Relaxed structures: TiPd

A uniaxial stress strained TiPd along [001]. Positive strain is tensile. The atoms and the rest of the lattice relaxed, so that the only stress is the imposed one.

TiPd (Pmma), relaxed in SOGGA (VASP):
{"group": "Pmma", "cell": {"a": 4.518, "b": 2.746, "c": 4.821}, "sites": [["Pd", "2f", 0.25, 0.5, 0.3143], ["Ti", "2e", 0.25, 0, 0.7997]]}

TiPd (Pmma), -1% uniaxial strain along [001], relaxed in r2SCAN (our DFT code):
{"group": "Pmma", "cell": {"a": 4.585, "b": 2.781, "c": 4.826}, "sites": [["Pd", "2f", 0.25, 0.5, 0.3112], ["Ti", "2e", 0.25, 0, 0.7956]]}

TiPd (Pmma), -1% uniaxial strain along [001], relaxed in PBEsol (our DFT code):
{"group": "Pmma", "cell": {"a": 4.551, "b": 2.759, "c": 4.79}, "sites": [["Pd", "2f", 0.25, 0.5, 0.3121], ["Ti", "2e", 0.25, 0, 0.7982]]}

TiPd (Pmma), -1% uniaxial strain along [001], relaxed in SOGGA (VASP):
{"group": "Pmma", "cell": {"a": 4.539, "b": 2.75, "c": 4.772}, "sites": [["Pd", "2f", 0.25, 0.5, 0.3132], ["Ti", "2e", 0.25, 0, 0.7993]]}

TiPd (Pmma), -1% uniaxial strain along [001], relaxed in HSE06 (our DFT code):
{"group": "Pmma", "cell": {"a": 4.591, "b": 2.763, "c": 4.826}, "sites": [["Pd", "2f", 0.25, 0.5, 0.311], ["Ti", "2e", 0.25, 0, 0.7939]]}

TiPd (Pmma), -0.5% uniaxial strain along [001], relaxed in r2SCAN (our DFT code):
{"group": "Pmma", "cell": {"a": 4.572, "b": 2.78, "c": 4.85}, "sites": [["Pd", "2f", 0.25, 0.5, 0.3117], ["Ti", "2e", 0.25, 0, 0.7957]]}

TiPd (Pmma), -0.5% uniaxial strain along [001], relaxed in PBEsol (our DFT code):
{"group": "Pmma", "cell": {"a": 4.54, "b": 2.757, "c": 4.814}, "sites": [["Pd", "2f", 0.25, 0.5, 0.3127], ["Ti", "2e", 0.25, 0, 0.7985]]}

TiPd (Pmma), -0.5% uniaxial strain along [001], relaxed in SOGGA (VASP):
{"group": "Pmma", "cell": {"a": 4.528, "b": 2.748, "c": 4.797}, "sites": [["Pd", "2f", 0.25, 0.5, 0.3138], ["Ti", "2e", 0.25, 0, 0.7995]]}

TiPd (Pmma), -0.5% uniaxial strain along [001], relaxed in HSE06 (our DFT code):
{"group": "Pmma", "cell": {"a": 4.578, "b": 2.762, "c": 4.85}, "sites": [["Pd", "2f", 0.25, 0.5, 0.3115], ["Ti", "2e", 0.25, 0, 0.794]]}

TiPd (Pmma), +0.5% uniaxial strain along [001], relaxed in r2SCAN (our DFT code):
{"group": "Pmma", "cell": {"a": 4.55, "b": 2.776, "c": 4.899}, "sites": [["Pd", "2f", 0.25, 0.5, 0.3128], ["Ti", "2e", 0.25, 0, 0.796]]}

TiPd (Pmma), +0.5% uniaxial strain along [001], relaxed in PBEsol (our DFT code):
{"group": "Pmma", "cell": {"a": 4.521, "b": 2.752, "c": 4.863}, "sites": [["Pd", "2f", 0.25, 0.5, 0.3138], ["Ti", "2e", 0.25, 0, 0.7989]]}

TiPd (Pmma), +0.5% uniaxial strain along [001], relaxed in SOGGA (VASP):
{"group": "Pmma", "cell": {"a": 4.508, "b": 2.743, "c": 4.845}, "sites": [["Pd", "2f", 0.25, 0.5, 0.3149], ["Ti", "2e", 0.25, 0, 0.7999]]}

TiPd (Pmma), +0.5% uniaxial strain along [001], relaxed in HSE06 (our DFT code):
{"group": "Pmma", "cell": {"a": 4.553, "b": 2.761, "c": 4.899}, "sites": [["Pd", "2f", 0.25, 0.5, 0.3126], ["Ti", "2e", 0.25, 0, 0.7942]]}

TiPd (Pmma), +1% uniaxial strain along [001], relaxed in r2SCAN (our DFT code):
{"group": "Pmma", "cell": {"a": 4.54, "b": 2.774, "c": 4.924}, "sites": [["Pd", "2f", 0.25, 0.5, 0.3133], ["Ti", "2e", 0.25, 0, 0.7962]]}

TiPd (Pmma), +1% uniaxial strain along [001], relaxed in PBEsol (our DFT code):
{"group": "Pmma", "cell": {"a": 4.511, "b": 2.749, "c": 4.887}, "sites": [["Pd", "2f", 0.25, 0.5, 0.3143], ["Ti", "2e", 0.25, 0, 0.7991]]}

TiPd (Pmma), +1% uniaxial strain along [001], relaxed in SOGGA (VASP):
{"group": "Pmma", "cell": {"a": 4.498, "b": 2.741, "c": 4.869}, "sites": [["Pd", "2f", 0.25, 0.5, 0.3154], ["Ti", "2e", 0.25, 0, 0.8001]]}

TiPd (Pmma), +1% uniaxial strain along [001], relaxed in HSE06 (our DFT code):
{"group": "Pmma", "cell": {"a": 4.541, "b": 2.76, "c": 4.923}, "sites": [["Pd", "2f", 0.25, 0.5, 0.3132], ["Ti", "2e", 0.25, 0, 0.7943]]}

TiPd (Pmma), +1% uniaxial strain along [001], other dimensions held, relaxed in r2SCAN (our DFT code):
{"group": "Pmma", "cell": {"a": 4.561, "b": 2.778, "c": 4.924}, "sites": [["Pd", "2f", 0.25, 0.5, 0.313], ["Ti", "2e", 0.25, 0, 0.7957]]}

TiPd (Pmma), +1% uniaxial strain along [001], other dimensions held, relaxed in PBEsol (our DFT code):
{"group": "Pmma", "cell": {"a": 4.53, "b": 2.754, "c": 4.887}, "sites": [["Pd", "2f", 0.25, 0.5, 0.314], ["Ti", "2e", 0.25, 0, 0.7985]]}

TiPd (Pmma), +1% uniaxial strain along [001], other dimensions held, relaxed in SOGGA (VASP):
{"group": "Pmma", "cell": {"a": 4.517, "b": 2.746, "c": 4.869}, "sites": [["Pd", "2f", 0.25, 0.5, 0.3151], ["Ti", "2e", 0.25, 0, 0.7995]]}

TiPd (Pmma), +1% uniaxial strain along [001], other dimensions held, relaxed in HSE06 (our DFT code):
{"group": "Pmma", "cell": {"a": 4.565, "b": 2.762, "c": 4.923}, "sites": [["Pd", "2f", 0.25, 0.5, 0.3128], ["Ti", "2e", 0.25, 0, 0.7939]]}
